Computed properties of MgYAu2 (Amm2)

MgYAu2 was built from MgYAu2 (P63/mmc) by relaxing it anew from a structure of space group Amm2.

Structure relaxed by r2SCAN in our DFT code. Relaxed separately: the hybrid HSE06 (our DFT code), PBEsol (our DFT code) and the machine-learned potential PET-OMAD-S.

Computing times, on virtual CPUs of a shared AMD EPYC server
Method | k-points | One run
r2SCAN (our DFT code) | 9×11×11 | 2.1 min on 1 CPU
PBEsol (our DFT code) | 9×11×11 | 58 s on 1 CPU
OFR2 (VASP) | 9×11×11 | not given
SCAN (GPAW) | 9×11×11 | not given
HSE06 (our DFT code) | 7×9×9 | 2.1 min on 6 CPUs
PET-OMAD-S | n/a | under 1 s on 1 CPU
One run is the wall time to compute the 4-atom cell from scratch, at fixed geometry with those k-points, plus any analysis of its bands, orbitals and charges, which differs between methods.

HSE06 tends to make a metal's bands too wide and its moments too large, so a GGA is often nearer to measurement. The density of states is a broadened average over interpolated bands, and can be 20% or more from the value at the Fermi level itself.

{"space_group": "Amm2 (No. 38)", "abc_angstrom": [4.365, 3.771, 10.632], "angles": [90, 90, 90], "sites": [["Mg", "2b", 0.5, 0, 0.2844], ["Y", "2a", 0, 0, 0.9991], ["Au", "2a", 0, 0, 0.7279], ["Au", "2b", 0.5, 0, 0.5548]]}

Property | Method and value
Formation energy (eV/atom) | r2SCAN gives −0.741, HSE06 gives −0.700, PBEsol gives −0.693, PET-OMAD-S gives −0.704
Volume per atom (Å³) | r2SCAN gives 21.88, HSE06 gives 21.97, PBEsol gives 21.27, PET-OMAD-S gives 21.14
Bulk modulus (GPa) | r2SCAN gives 81, HSE06 gives 76, PBEsol gives 82, PET-OMAD-S gives 79
Density of states at E_F (states/eV per atom) | r2SCAN gives 0.50, HSE06 gives 0.45, PBEsol gives 0.55
Shear modulus (GPa) | r2SCAN gives 24, HSE06 gives 23, PBEsol gives 25, PET-OMAD-S gives 25
Debye temperature from elasticity (K) | r2SCAN gives 189, HSE06 gives 186, PBEsol gives 191, PET-OMAD-S gives 194

It has no band gap in r2SCAN. It has none in HSE06 either.

At 0 K, PBEsol finds no imaginary vibration at the zone centre, though PET-OMAD-S finds a vibration that is very soft or unstable. In r2SCAN another structure, of space group P63/mmc, lies 88 meV/atom lower.